Relaxed structures: Sc2InAlN4

In Sc2InAlN4, one Al atom in 4 was replaced by Ga, Cd or Sn. All runs used one cell of 32 atoms, in which the atoms and the lattice relaxed.

Sc2InAlN4 (Pmm2), relaxed in r2SCAN (VASP):
{"group": "Pmm2", "cell": {"a": 3.147, "b": 4.496, "c": 6.255}, "sites": [["Al", "1d", 0.5, 0.5, 0.7459], ["In", "1a", 0, 0, 0.9994], ["N", "1b", 0, 0.5, 0.5111], ["N", "1b", 0, 0.5, 0.9741], ["N", "1c", 0.5, 0, 0.2627], ["N", "1c", 0.5, 0, 0.7455], ["Sc", "1a", 0, 0, 0.5103], ["Sc", "1d", 0.5, 0.5, 0.2512]]}

Ga substituting for Al in Sc2InAlN4 (Pmm2), 1 in 4, relaxed in r2SCAN (VASP):
{"group": "Fmm2", "cell": {"a": 9.014, "b": 12.622, "c": 12.519}, "sites": [["Al", "4a", 0, 0, 0.7483], ["Al", "8c", 0, 0.2488, 0.748], ["Ga", "4a", 0, 0, 0.247], ["In", "16e", 0.2494, 0.1251, 0.8748], ["N", "8b", 0.25, 0.25, 0.0064], ["N", "8b", 0.25, 0.25, 0.2476], ["N", "8c", 0, 0.1258, 0.6296], ["N", "8c", 0, 0.1258, 0.8632], ["N", "8c", 0, 0.1269, 0.129], ["N", "8c", 0, 0.1273, 0.3629], ["N", "8d", 0.2377, 0, 0.7481], ["N", "8d", 0.2498, 0, 0.5064], ["Sc", "4a", 0, 0, 0.5015], ["Sc", "4a", 0, 0, 0.9997], ["Sc", "8c", 0, 0.2498, 0.0006], ["Sc", "16e", 0.2492, 0.1252, 0.6301]]}

Ga substituting for Al in Sc2InAlN4 (Pmm2), 1 in 4, relaxed in PBEsol (Quantum ESPRESSO):
{"group": "Fmm2", "cell": {"a": 8.95, "b": 12.566, "c": 12.431}, "sites": [["Al", "4a", 0, 0, 0.7479], ["Al", "8c", 0, 0.2487, 0.7476], ["Ga", "4a", 0, 0, 0.2467], ["In", "16e", 0.2495, 0.1251, 0.8755], ["N", "8b", 0.25, 0.25, 0.0076], ["N", "8b", 0.25, 0.25, 0.2475], ["N", "8c", 0, 0.1255, 0.6281], ["N", "8c", 0, 0.1256, 0.8635], ["N", "8c", 0, 0.127, 0.1273], ["N", "8c", 0, 0.1273, 0.3632], ["N", "8d", 0.2391, 0, 0.7481], ["N", "8d", 0.2498, 0, 0.5077], ["Sc", "4a", 0, 0, 0.5017], ["Sc", "4a", 0, 0, 0.9998], ["Sc", "8c", 0, 0.2499, 0.0006], ["Sc", "16e", 0.2495, 0.1252, 0.6299]]}

Cd substituting for Al in Sc2InAlN4 (Pmm2), 1 in 4, spin-polarized, relaxed in r2SCAN (VASP):
32
Lattice="0 4.5508 6.2808 0 -4.5444 6.2763 6.3711 -4.5476 -0.0023" pbc="T T T"
In 6.355 -4.54 0.005
Sc 1.579 -2.273 1.62
Sc 4.766 -2.265 1.585
N 4.764 -4.543 1.657
N 1.579 0.006 1.663
N 6.246 -2.259 3.131
N 6.344 -6.81 3.194
Sc 6.349 -4.563 3.204
Sc 3.178 -4.538 3.203
N 3.186 -2.262 3.197
Sc 3.18 -0.015 3.207
N 4.765 -4.414 4.683
N 1.579 -4.284 4.693
Al 4.716 -2.388 4.7
Al 1.579 -2.266 4.708
N 1.579 -0.247 4.695
N 3.322 -6.803 6.214
N 6.353 -6.809 6.154
N 3.176 -2.261 6.157
N 6.208 -2.255 6.216
In 6.351 -4.559 6.282
In 3.175 -4.537 6.284
In 3.178 -0.011 6.284
Sc 1.579 -2.27 7.835
N 4.765 -4.539 7.936
Sc 4.764 -2.262 7.864
N 1.579 0.022 7.937
N 3.283 -2.256 9.41
Sc 6.352 -4.535 9.482
N 4.765 -4.411 10.961
Al 4.814 -2.385 10.978
Cd 1.579 -2.27 10.955

Cd substituting for Al in Sc2InAlN4 (Pmm2), 1 in 4, spin-polarized, relaxed in PBEsol (Quantum ESPRESSO):
32
Lattice="0 4.5067 6.2392 0 -4.5018 6.2358 6.3381 -4.5042 -0.0017" pbc="T T T"
In 6.322 -4.493 0.013
Sc 1.571 -2.25 1.604
Sc 4.74 -2.245 1.576
N 4.74 -4.5 1.663
N 1.571 0.005 1.668
N 6.218 -2.241 3.096
N 6.314 -6.747 3.156
Sc 3.16 -4.495 3.183
Sc 6.319 -4.514 3.183
N 3.167 -2.243 3.158
Sc 3.161 -0.01 3.185
N 4.74 -4.415 4.65
N 1.571 -4.253 4.662
Al 4.693 -2.323 4.66
Al 1.571 -2.245 4.669
N 1.571 -0.236 4.664
N 6.32 -6.746 6.121
N 3.161 -2.242 6.123
N 3.298 -6.742 6.176
In 6.32 -4.513 6.25
N 6.183 -2.238 6.178
In 3.158 -4.49 6.251
In 3.161 -0.009 6.251
Sc 1.571 -2.248 7.786
Sc 4.74 -2.242 7.814
N 4.741 -4.497 7.901
N 1.571 0.017 7.903
N 3.263 -2.238 9.333
Sc 6.32 -4.493 9.421
N 4.74 -4.413 10.888
Al 4.787 -2.321 10.898
Cd 1.571 -2.248 10.871

Sn substituting for Al in Sc2InAlN4 (Pmm2), 1 in 4, relaxed in r2SCAN (VASP):
{"group": "Fmm2", "cell": {"a": 9.038, "b": 12.657, "c": 12.623}, "sites": [["Al", "4a", 0, 0, 0.7482], ["Al", "8c", 0, 0.2447, 0.7477], ["In", "16e", 0.2483, 0.1263, 0.8752], ["N", "8b", 0.25, 0.25, 0.0059], ["N", "8b", 0.25, 0.25, 0.2477], ["N", "8c", 0, 0.124, 0.8612], ["N", "8c", 0, 0.1245, 0.6339], ["N", "8c", 0, 0.1296, 0.1296], ["N", "8c", 0, 0.1303, 0.365], ["N", "8d", 0.2462, 0, 0.7485], ["N", "8d", 0.2497, 0, 0.5055], ["Sc", "4a", 0, 0, 0.5064], ["Sc", "4a", 0, 0, 0.9955], ["Sc", "8c", 0, 0.2499, 0.5011], ["Sc", "16e", 0.2486, 0.1264, 0.6274], ["Sn", "4a", 0, 0, 0.2476]]}

Sn substituting for Al in Sc2InAlN4 (Pmm2), 1 in 4, relaxed in PBEsol (Quantum ESPRESSO):
{"group": "Fmm2", "cell": {"a": 8.974, "b": 12.601, "c": 12.532}, "sites": [["Al", "4a", 0, 0, 0.7478], ["Al", "8c", 0, 0.245, 0.7472], ["In", "16e", 0.2482, 0.1263, 0.8757], ["N", "8b", 0.25, 0.25, 0.007], ["N", "8b", 0.25, 0.25, 0.2475], ["N", "8c", 0, 0.124, 0.862], ["N", "8c", 0, 0.1245, 0.6323], ["N", "8c", 0, 0.1296, 0.1281], ["N", "8c", 0, 0.1305, 0.3655], ["N", "8d", 0.2455, 0, 0.7485], ["N", "8d", 0.2497, 0, 0.5066], ["Sc", "4a", 0, 0, 0.5065], ["Sc", "4a", 0, 0, 0.9957], ["Sc", "8c", 0, 0.2499, 0.5012], ["Sc", "16e", 0.2486, 0.1264, 0.6271], ["Sn", "4a", 0, 0, 0.2471]]}
